Computed properties of K4Sn2Ge2As2SbP (Pm)

K4Sn2Ge2As2SbP was built from K2Pb2AsSb (P3m1) by replacing 50% of the Sb by P in an ordered pattern, then replacing Pb by Sn, then making a 2 + 2 superlattice of Sn and Ge (100) planes ({0001} on the underlying hexagonal axes).

Method
Structure relaxed by r2SCAN in the program VASP. Also run on that structure: the hybrid HSE06 (VASP).

Computing times, on virtual CPUs of a shared Intel Xeon server
Method | k-points | One run
r2SCAN (VASP) | 5×3×1 | not given
r2SCAN (GPAW) | 5×3×1 | 38 min on 8 CPUs
HSE06 (VASP) | 3×2×1 | not given
One run is the wall time to compute the 24-atom cell from scratch, at fixed geometry with those k-points, plus any analysis of its bands, orbitals and charges, which differs between methods.

Spin-orbit coupling is left out of the properties listed below, though the crystal holds Sb. The formation energy's elemental references include orthorhombic P.

Structure
The crystal is monoclinic (Pm). Its primitive cell in POSCAR format:
K4Sn2Ge2As2SbP
1.0
0 -4.0744 0
-7.0343 0 -0.0022
0.0646 0 -25.3155
K As P Sb Ge Sn
8 4 2 2 4 4
Direct
0.5 0.5043 0.517
0 0.0007 0.0007
0 0.0018 0.5141
0.5 0.4996 0.9961
0 0.3203 0.7626
0.5 0.8241 0.263
0.5 0.8428 0.7583
0 0.3493 0.2563
0 0.3325 0.9054
0.5 0.8373 0.4227
0.5 0.8345 0.9067
0 0.3368 0.4247
0 0.9935 0.6634
0.5 0.5 0.1628
0.5 0.4966 0.6641
0 0.9974 0.1653
0.5 0.1641 0.8607
0 0.6688 0.8604
0.5 0.1359 0.618
0 0.689 0.6157
0 0.6666 0.3713
0.5 0.1736 0.3707
0 0.643 0.1105
0.5 0.1877 0.1086

Stability
At 0 K, the machine-learned potential SevenNet-l3i5 finds no imaginary vibration in a supercell of 48 atoms.

Properties
Method | Band gap (eV) | Formation energy (eV/atom) | Volume per atom (Å³) | Harmonic-mean electron mass (m_e)
r2SCAN | 0.40 | −0.393 | 30.23 | 0.251
HSE06 | 0.63 | n/a | n/a | n/a

In r2SCAN the gap is indirect.